Relaxed structures: Ge

Biaxial strain was applied to pure Ge in the (11-20) plane. Positive strain is tensile. The atoms and the rest of the lattice relaxed, so that the only stress is the imposed one.

Ge (P63/mmc), -1.2% biaxial strain in the (11-20) plane, relaxed in r2SCAN (our DFT code):
{"group": "Cmcm", "cell": {"a": 4.017, "b": 6.837, "c": 6.522}, "sites": [["Ge", "8f", 0, 0.3324, 0.5625]]}

Ge (P63/mmc), -1.2% biaxial strain in the (11-20) plane, relaxed in PBEsol (GPAW):
{"group": "Cmcm", "cell": {"a": 4.032, "b": 6.856, "c": 6.527}, "sites": [["Ge", "8f", 0, 0.3323, 0.5622]]}

Ge (P63/mmc), -1.2% biaxial strain in the (11-20) plane, relaxed in AM05 (VASP):
{"group": "Cmcm", "cell": {"a": 4.043, "b": 6.879, "c": 6.549}, "sites": [["Ge", "8f", 0, 0.3324, 0.5622]]}

Ge (P63/mmc), -1.2% biaxial strain in the (11-20) plane, relaxed in vdW-DF3-opt2 (Quantum ESPRESSO):
{"group": "Cmcm", "cell": {"a": 4.042, "b": 6.874, "c": 6.554}, "sites": [["Ge", "8f", 0, 0.3322, 0.5624]]}

Ge (P63/mmc), -1.2% biaxial strain in the (11-20) plane, relaxed in rSCAN (VASP):
{"group": "Cmcm", "cell": {"a": 4.028, "b": 6.854, "c": 6.538}, "sites": [["Ge", "8f", 0, 0.3324, 0.5625]]}

Ge (P63/mmc), -1.2% biaxial strain in the (11-20) plane, relaxed in optB88-vdW (CP2K):
{"group": "Cmcm", "cell": {"a": 4.1, "b": 6.971, "c": 6.654}, "sites": [["Ge", "8f", 0, 0.3323, 0.5625]]}

Ge (P63/mmc), +1.2% biaxial strain in the (11-20) plane, relaxed in AM05 (VASP):
{"group": "Cmcm", "cell": {"a": 4.001, "b": 7.047, "c": 6.708}, "sites": [["Ge", "8f", 0, 0.3341, 0.0633]]}

Ge (P63/mmc), +1.2% biaxial strain in the (11-20) plane, relaxed in vdW-DF3-opt2 (Quantum ESPRESSO):
{"group": "Cmcm", "cell": {"a": 3.998, "b": 7.041, "c": 6.713}, "sites": [["Ge", "8f", 0, 0.3342, 0.0633]]}

Ge (P63/mmc), +1.2% biaxial strain in the (11-20) plane, relaxed in rSCAN (VASP):
{"group": "Cmcm", "cell": {"a": 3.988, "b": 7.02, "c": 6.697}, "sites": [["Ge", "8f", 0, 0.3341, 0.0634]]}

Ge (P63/mmc), +1.2% biaxial strain in the (11-20) plane, relaxed in optB88-vdW (CP2K):
{"group": "Cmcm", "cell": {"a": 4.058, "b": 7.141, "c": 6.816}, "sites": [["Ge", "8f", 0, 0.3341, 0.0634]]}

Ge (P63/mmc), +2.4% biaxial strain in the (11-20) plane, relaxed in AM05 (VASP):
{"group": "Cmcm", "cell": {"a": 3.983, "b": 7.13, "c": 6.788}, "sites": [["Ge", "8f", 0, 0.335, 0.0636]]}

Ge (P63/mmc), +2.4% biaxial strain in the (11-20) plane, relaxed in vdW-DF3-opt2 (Quantum ESPRESSO):
{"group": "Cmcm", "cell": {"a": 3.98, "b": 7.124, "c": 6.792}, "sites": [["Ge", "8f", 0, 0.335, 0.0636]]}

Ge (P63/mmc), +2.4% biaxial strain in the (11-20) plane, relaxed in rSCAN (VASP):
{"group": "Cmcm", "cell": {"a": 3.973, "b": 7.103, "c": 6.776}, "sites": [["Ge", "8f", 0, 0.3347, 0.0637]]}

Ge (P63/mmc), +2.4% biaxial strain in the (11-20) plane, relaxed in optB88-vdW (CP2K):
{"group": "Cmcm", "cell": {"a": 4.043, "b": 7.225, "c": 6.897}, "sites": [["Ge", "8f", 0, 0.3348, 0.0636]]}

Ge (P63/mmc), +2.4% biaxial strain in the (11-20) plane, other dimensions held, relaxed in r2SCAN (our DFT code):
{"group": "Cmcm", "cell": {"a": 3.995, "b": 7.086, "c": 6.76}, "sites": [["Ge", "8f", 0, 0.3344, 0.0635]]}

Ge (P63/mmc), +2.4% biaxial strain in the (11-20) plane, other dimensions held, relaxed in PBEsol (GPAW):
{"group": "Cmcm", "cell": {"a": 4.006, "b": 7.106, "c": 6.765}, "sites": [["Ge", "8f", 0, 0.3345, 0.0634]]}

Ge (P63/mmc), +2.4% biaxial strain in the (11-20) plane, other dimensions held, relaxed in AM05 (VASP):
{"group": "Cmcm", "cell": {"a": 4.02, "b": 7.13, "c": 6.788}, "sites": [["Ge", "8f", 0, 0.3345, 0.0633]]}

Ge (P63/mmc), +2.4% biaxial strain in the (11-20) plane, other dimensions held, relaxed in vdW-DF3-opt2 (Quantum ESPRESSO):
{"group": "Cmcm", "cell": {"a": 4.017, "b": 7.124, "c": 6.792}, "sites": [["Ge", "8f", 0, 0.3345, 0.0634]]}

Ge (P63/mmc), +2.4% biaxial strain in the (11-20) plane, other dimensions held, relaxed in rSCAN (VASP):
{"group": "Cmcm", "cell": {"a": 4.005, "b": 7.103, "c": 6.776}, "sites": [["Ge", "8f", 0, 0.3344, 0.0635]]}

Ge (P63/mmc), +2.4% biaxial strain in the (11-20) plane, other dimensions held, relaxed in optB88-vdW (CP2K):
{"group": "Cmcm", "cell": {"a": 4.074, "b": 7.225, "c": 6.897}, "sites": [["Ge", "8f", 0, 0.3344, 0.0634]]}
